Relaxed structures: Mg3Y3Au2Al

One point defect at a time was put into Mg3Y3Au2Al: Mg vacancy; Al-on-Au antisite; Mg interstitial. The perfect cell has 27 atoms. Its lattice was held, and the atoms relaxed.

Mg3Y3Au2Al (P-62m), relaxed in r2SCAN (VASP):
{"group": "P-62m", "cell": {"a": 7.671, "c": 4.055}, "sites": [["Al", "1b", 0, 0, 0.5], ["Au", "2c", "1/3", "2/3", 0], ["Mg", "3f", 0, 0.2515, 0], ["Y", "3g", 0, 0.5846, 0.5]]}

Mg3Y3Au2Al (started in P-62m), relaxed in PBEsol (VASP):
{"group": "P31m", "cell": {"a": 7.606, "c": 4.025}, "sites": [["Al", "1a", 0, 0, 0.9998], ["Au", "2b", "1/3", "2/3", 0.5002], ["Mg", "3c", 0, 0.7459, 0.5], ["Y", "3c", 0, 0.415, 0]]}

A neutral Mg vacancy in Mg3Y3Au2Al (P-62m), 27-atom cell, relaxed in r2SCAN (VASP):
26
Lattice="-7.6714 0 -4.0554 3.8357 6.6436 -4.0554 3.8357 -6.6436 -4.0554" pbc="T T T"
Al 0.028 -0.048 -11.885
Al -0.928 1.607 -9.931
Mg -0.895 -1.683 -9.799
Mg 1.905 -0.066 -9.799
Y -3.303 -0.027 -8.076
Y 1.675 2.847 -8.076
Y -2.259 -4.002 -7.967
Y 1.758 -3.045 -8.048
Y 4.596 -0.045 -7.967
Y -2.212 3.831 -8.019
Mg -0.873 -1.677 -6.257
Mg 1.889 -0.082 -6.257
Mg -0.873 1.513 -6.278
Au 0.056 -4.519 -5.993
Au -3.844 -2.255 -6.033
Au 3.885 -2.308 -5.993
Mg -5.795 -0.055 -5.973
Au -3.818 2.128 -6
Au 3.875 2.201 -6.033
Au 0.066 4.37 -6
Mg 2.945 4.991 -5.973
Al 0.027 -0.046 -4.102
Y 1.624 -2.812 -4.013
Y -3.153 -0.072 -4.002
Y 1.639 2.694 -4.002
Mg -0.88 1.524 -1.906

A neutral Mg vacancy in Mg3Y3Au2Al (P-62m), 27-atom cell, relaxed in PBEsol (VASP):
26
Lattice="-7.6064 0 -4.0255 3.8032 6.5873 -4.0255 3.8032 -6.5873 -4.0255" pbc="T T T"
Al 0.03 -0.051 -11.786
Al -0.93 1.611 -9.834
Mg -0.894 -1.682 -9.708
Mg 1.904 -0.067 -9.708
Y 1.752 -3.034 -7.998
Y -3.288 -0.026 -8.023
Y 1.666 2.835 -8.023
Y -2.198 3.807 -7.956
Y -2.244 -3.976 -7.901
Y 4.566 -0.045 -7.901
Mg -0.87 1.508 -6.264
Mg -0.871 -1.671 -6.228
Mg 1.883 -0.081 -6.228
Au -3.813 -2.241 -5.992
Au -3.786 2.11 -5.956
Au 3.848 2.182 -5.992
Au 0.065 4.333 -5.956
Au 0.06 -4.48 -5.948
Au 3.85 -2.292 -5.948
Mg -5.732 -0.054 -5.929
Mg 2.912 4.937 -5.929
Al 0.023 -0.04 -4.078
Y 1.608 -2.786 -3.983
Y -3.131 -0.073 -3.971
Y 1.629 2.676 -3.971
Mg -0.879 1.523 -1.884

A neutral Al-on-Au antisite in Mg3Y3Au2Al (P-62m), 27-atom cell, relaxed in r2SCAN (VASP):
{"group": "R3", "cell": {"a": 13.287, "c": 12.166}, "sites": [["Al", "3a", 0, 0, 0.1665], ["Al", "9b", 0.001, 0.3336, 0], ["Au", "3a", 0, 0, 0.5001], ["Au", "3a", 0, 0, 0.8336], ["Au", "9b", 0, 0.6679, 0.1667], ["Mg", "9b", 0.0821, 0.5, 0.4993], ["Mg", "9b", 0.0832, 0.248, 0.167], ["Mg", "9b", 0.0834, 0.2494, 0.5004], ["Y", "9b", 0.1921, 0.7231, 0.0044], ["Y", "9b", 0.1925, 0.7238, 0.6618], ["Y", "9b", 0.195, 0.1383, 0.6671]]}

A neutral Al-on-Au antisite in Mg3Y3Au2Al (P-62m), 27-atom cell, relaxed in PBEsol (VASP):
{"group": "R3", "cell": {"a": 13.175, "c": 12.076}, "sites": [["Al", "3a", 0, 0, 0.1663], ["Al", "9b", 0.0006, 0.3335, 0], ["Au", "3a", 0, 0, 0.4993], ["Au", "3a", 0, 0, 0.8345], ["Au", "9b", 0, 0.6678, 0.1668], ["Mg", "9b", 0.0833, 0.5019, 0.4996], ["Mg", "9b", 0.0842, 0.2483, 0.5001], ["Mg", "9b", 0.0843, 0.2478, 0.1669], ["Y", "9b", 0.192, 0.7236, 0.0044], ["Y", "9b", 0.1923, 0.7243, 0.6618], ["Y", "9b", 0.1948, 0.1379, 0.6671]]}

A neutral Mg interstitial in Mg3Y3Au2Al (P-62m), 27-atom cell, relaxed in r2SCAN (VASP) (doubtful: the result may have an error that comes from the set-up or the analysis):
28
Lattice="-7.6714 0 -4.0554 3.8357 6.6436 -4.0554 3.8357 -6.6436 -4.0554" pbc="T T T"
Mg -1.114 -1.612 -10.219
Mg 1.849 0.099 -10.219
Mg -0.968 1.556 -9.705
Y -2.234 -3.827 -8.132
Al 0.13 -0.345 -8.076
Y -3.395 -0.114 -8.088
Y 4.328 -0.039 -8.132
Y 1.692 2.823 -8.088
Y -2.407 4.05 -8.088
Mg -0.957 1.537 -6.386
Au -3.984 2.185 -6.277
Au -0.004 4.483 -6.277
Mg 2.749 -4.881 -6.182
Au -0.063 -4.433 -6.082
Au 3.766 -2.222 -6.082
Mg 1.14 -2.094 -6.061
Mg -1.4 -1.528 -6.064
Mg 1.92 0.389 -6.064
Au -3.924 -2.228 -5.857
Au 3.787 2.224 -5.857
Y -2.199 3.689 -4.618
Al -0.034 -0.061 -4.137
Y -3.285 0.135 -4.081
Y 1.422 2.853 -4.081
Al 3.6 -6.355 -4.001
Y 1.728 -3.113 -3.558
Mg -1.029 -1.55 -1.984
Mg 1.753 0.056 -1.984

A neutral Mg interstitial in Mg3Y3Au2Al (P-62m), 27-atom cell, relaxed in PBEsol (VASP) (doubtful: the result may have an error that comes from the set-up or the analysis):
28
Lattice="-7.6064 0 -4.0255 3.8032 6.5873 -4.0255 3.8032 -6.5873 -4.0255" pbc="T T T"
Mg -1.111 -1.616 -10.141
Mg 1.851 0.095 -10.141
Mg -0.969 1.559 -9.606
Y -2.211 -3.801 -8.077
Y 4.294 -0.046 -8.077
Al 0.131 -0.347 -8.017
Y -3.37 -0.129 -8.027
Y 1.694 2.794 -8.027
Y -2.401 4.039 -8.019
Mg -0.962 1.547 -6.356
Au -3.946 2.167 -6.25
Au -0.007 4.442 -6.25
Mg 2.723 -4.835 -6.145
Au -0.066 -4.403 -6.038
Au 3.743 -2.204 -6.038
Mg 1.127 -2.072 -6.005
Mg -1.407 -1.526 -6.024
Mg 1.922 0.396 -6.024
Au -3.91 -2.213 -5.788
Au 3.768 2.22 -5.788
Y -2.181 3.659 -4.586
Al -0.039 -0.051 -4.114
Y -3.255 0.146 -4.057
Y 1.398 2.832 -4.057
Al 3.564 -6.292 -3.962
Y 1.728 -3.112 -3.533
Mg -1.023 -1.553 -1.975
Mg 1.754 0.05 -1.975
